Ba2AgB2Se6 (C2/m)

This crystal was modelled from Ba2AgB2O6 (C2/m) by replacing O by Se.

How was it computed?
Structure relaxed by r2SCAN in the program VASP. Also run on that structure: the hybrid HSE06 (VASP). Relaxed separately: PBEsol (VASP) and the machine-learned potential MACE-MPA-0.

Computing times, on virtual CPUs of a shared Intel Xeon server
Method | k-points | One run
r2SCAN (VASP) | 6×6×5 | not given
r2SCAN (GPAW) | 6×6×5 | 14 min on 8 CPUs
PBEsol (VASP) | 6×6×5 | not given
HSE06 (VASP) | 6×6×6 | not given
MACE-MPA-0 | n/a | under 1 s on 1 CPU
One run is the wall time to compute the 11-atom cell from scratch, at fixed geometry with those k-points, plus any analysis of its bands, orbitals and charges, which differs between methods. HSE06 (VASP) takes its exact exchange from every second k-point along each axis.

HSE06 tends to make a metal's bands too wide and its moments too large, so a GGA is often nearer to measurement. The density of states is a broadened average over interpolated bands, and can be 20% or more from the value at the Fermi level itself.

Where are the atoms?
The crystal is monoclinic, C2/m (No. 12), with a = 12.420 Å, b = 6.649 Å, c = 7.739 Å, β = 113.3°. Its sites are B 4i (0.4707, 0, 0.233); Se 4i (0.3055, 0, 0.173), 8j (0.0676, 0.256, 0.283); Ag 2a (0, 0, 0); Ba 4i (0.1882, 0, 0.711).

What is known of its stability?
At 0 K, MACE-MPA-0 finds almost no stiffness against one strain.

What does the calculation predict?
Method | Formation energy (eV/atom) | Volume per atom (Å³) | Density of states within 0.4 eV of E_F (states/eV per atom)
r2SCAN | −0.992 | 26.68 | 0.19
HSE06 | n/a | n/a | 0.10
PBEsol | −0.803 | 25.40 | 0.20
MACE-MPA-0 | −0.832 | 27.74 | n/a

It has no band gap in r2SCAN, and the states at the Fermi level are mainly Se p. It has none in HSE06 either.